Crystal record: V5CrFe4 (P4/mmm)

The starting structure is a calculated one from the Alexandria database (agm003650559).

Method
VASP relaxed the cell in PBEsol, with PBE PAW potentials (V_sv, Cr_pv, Fe), a 500 eV cutoff, Gaussian smearing of 0.1 eV. A copy was also relaxed with the machine-learned potential PET-OMat-S.

Computing times, on virtual CPUs of a shared AMD EPYC server
Method | k-points | One run
PBEsol (VASP) | 12×12×3 | not given
TM (VASP) | 12×12×3 | not given
r2SCAN (our DFT code) | 12×12×3 | 1.7 min on 1 CPU
PET-OMat-S | n/a | under 1 s on 1 CPU
PBEsol+DMFT (w2dynamics) | 12×12×2 | not given
One run is the wall time to compute the 10-atom cell from scratch, at fixed geometry with those k-points, plus any analysis of its bands, orbitals and charges, which differs between methods. DMFT's k-points and times are for primitive cells, which can have fewer atoms, and one run covers its bands and all the iterations of its loop.

The orbital moments come from the runs for the magnetic anisotropy, which add spin-orbit coupling to each method's collinear density on a finer k-mesh than the one listed (in the first method, 23×23×5), with the spins along the crystal's main axis of symmetry. The element is Fe. Such a moment is a mean over its atoms, is positive along an atom's spin, and counts only what lies near the atom, in a way that differs between programs. In tests, PBEsol's were about right for Ni, but 25 to 40% below the measured ones for Fe and Co. The spins were started parallel, and another order may lie lower. A review of the runs doubts the spin moment per atom and orbital moment of the most magnetic element from PBEsol (VASP), as the run may have ended in a false, metastable or unconverged electronic or spin state.

Properties
Property | Method and value
Formation energy (eV/atom) | PBEsol gives −0.172, PET-OMat-S gives −0.138
Spin moment per atom (μB) | PBEsol gives 0.15
Volume per atom (Å³) | PBEsol gives 11.47, PET-OMat-S gives 11.97
Orbital moment of the most magnetic element (μB) | PBEsol gives 0.008

It has no band gap in PBEsol, and the states at the Fermi level are mainly V d and Fe d. In our DFT code, PBEsol converged to another spin state. With 16×16×4 k-points in place of 12×12×3, PBEsol converged to another spin state. The hybrid HSEsol in our DFT code has no result, as its electronic state failed the program's own checks. The hybrid HSE06 in our DFT code has no result, as its electronic state failed the program's own checks. Dynamical mean-field theory (PBEsol+DMFT in w2dynamics; U = 4.5 eV and J = 0.7 eV on Cr d; U = 6.6 eV and J = 0.82 eV on Fe d; U = 4.9 eV and J = 0.64 eV on V d) describes the paramagnet at 600 K. Such results depend on U and J. The paramagnet is a Fermi liquid. It has a mass enhancement of 1.7 and unscreened d moments of up to 0.7 μB.

Stability
At 0 K, PBEsol in our DFT code finds no imaginary vibration at the zone centre.

Structure
The crystal is tetragonal (P4/mmm). Its primitive cell in JSON:
{"lattice_angstrom": [[2.8436, 0.0, 0.0], [0.0, 2.8436, 0.0], [0.0, 0.0, 14.1842]], "species": ["V", "V", "V", "V", "V", "Cr", "Fe", "Fe", "Fe", "Fe"], "fractional": [[0.0, 0.0, 0.0], [0.0, 0.0, 0.199], [0.0, 0.0, 0.801], [0.0, 0.0, 0.4014], [0.0, 0.0, 0.5986], [0.5, 0.5, 0.5], [0.5, 0.5, 0.1021], [0.5, 0.5, 0.8979], [0.5, 0.5, 0.2977], [0.5, 0.5, 0.7023]]}